K3NaAg8S6 (Cm)

K3NaAg8S6 was built from K2Ag4S3 (C2/m) by replacing 25% of the K by Na in an ordered pattern.

Method
r2SCAN: meta-GGA DFT (VASP), gave the structure
PBEsol: plane-wave DFT (VASP), relaxed for itself

Computing times, on virtual CPUs of a shared Intel Xeon server
Method | k-points | One run
r2SCAN (VASP) | 5×5×2 | not given
r2SCAN (GPAW) | 5×5×2 | 21 min on 8 CPUs
PBEsol (VASP) | 5×5×2 | not given
rSCAN (VASP) | 5×5×2 | not given
One run is the wall time to compute the 18-atom cell from scratch, at fixed geometry with those k-points, plus any analysis of its bands, orbitals and charges, which differs between methods.

The formation energy's elemental references include the S8 molecule.

Structure
Monoclinic, Cm (No. 8), with a = 17.143 Å, b = 4.264 Å, c = 11.531 Å, β = 107.6°
S 2a (0.4663, 0, 0.7194), 2a (0.8559, 0, 0.9616), 2a (0.1465, 0, 0.0382), 2a (0.8270, 0, 0.3805), 2a (0.5358, 0, 0.2788), 2a (0.1659, 0, 0.6078)
Na 2a (0.1831, 0, 0.3541)
K 2a (0.8133, 0, 0.6575), 2a (0.3311, 0, 0.1608), 2a (0.6685, 0, 0.8381)
Ag 2a (0.4010, 0, 0.4846), 2a (0.5931, 0, 0.5102), 2a (0.4119, 0, 0.9158), 2a (0.0227, 0, 0.6289), 2a (0.9724, 0, 0.3653), 2a (0.0133, 0, 0.8749), 2a (0.9914, 0, 0.1230), 2a (0.6010, 0, 0.1005)

Properties
Band gap (eV): r2SCAN gives 0.35, PBEsol gives 0.00
Formation energy (eV/atom): r2SCAN gives −0.583, PBEsol gives −0.471
Volume per atom (Å³): r2SCAN gives 22.31, PBEsol gives 21.57

In r2SCAN the gap is direct; the valence edge is mainly S p and Ag d; the conduction edge is mainly S p, Ag s and Ag d.

Stability
At 0 K, the machine-learned potential PET-OMAD-S finds no imaginary vibration in a supercell of 36 atoms. Its r2SCAN energy of mixing from K2Ag4S3 and Na2Ag4S3 in the C2/m structure is +8 meV/atom.